Computed properties of PtNi2Ga3 (P4/mmm)

PtNi2Ga3 was built from PtNi2Al3 (P4/mmm) by replacing Al by Ga.

Structure relaxed by r2SCAN in a DFT program. Relaxed separately: the hybrid HSE06, PBEsol and the machine-learned potential PET-OMat-S.

Computing times, on virtual CPUs of a shared AMD EPYC server
Method | k-points | One run
r2SCAN | 12×12×4 | 46 s on 1 CPU
PBEsol | 12×12×4 | 27 s on 1 CPU
r2SCAN+rVV10 | 12×12×4 | 31 s on 1 CPU
HSE06 | 10×10×3 | 60 s on 4 CPUs
PET-OMat-S | n/a | 1 s on 1 CPU
One run is the wall time to compute the 6-atom cell from scratch, at fixed geometry with those k-points, plus any analysis of its bands, orbitals and charges, which differs between methods.

A machine-learned potential finds that this structure, once disturbed, distorts and gains at least 9 meV per atom. The properties listed below are for a state with no moment on Ni. HSE06 tends to make a metal's bands too wide and its moments too large, so a GGA is often nearer to measurement. The density of states is a broadened average over interpolated bands, and can be 20% or more from the value at the Fermi level itself.

Property | r2SCAN | HSE06 | PBEsol | PET-OMat-S
Formation energy (eV/atom) | −0.392 | −0.506 | −0.430 | −0.383
Volume per atom (Å³) | 12.89 | 12.93 | 12.82 | 13.36
Bulk modulus (GPa) | n/a | 175 | 177 | 151
Density of states at E_F (states/eV per atom) | 0.41 | 0.31 | 0.45 | n/a
Highest phonon at Γ (cm⁻¹) | 213 | 212 | 212 | 199

It has no band gap in r2SCAN, and the states at the Fermi level are mainly Ni d and Ga p. It has none in HSE06 either.

At 0 K, r2SCAN finds no imaginary vibration at the zone centre, though PET-OMat-S finds it unstable, with imaginary vibration in a supercell of 24 atoms (down to 44i cm⁻¹).

The crystal is tetragonal, P4/mmm (No. 123), with a = 2.925 Å, c = 9.038 Å. Its sites are Ga 1d (1/2, 1/2, 1/2), 2h (1/2, 1/2, 0.189); Ni 2g (0, 0, 0.344); Pt 1a (0, 0, 0).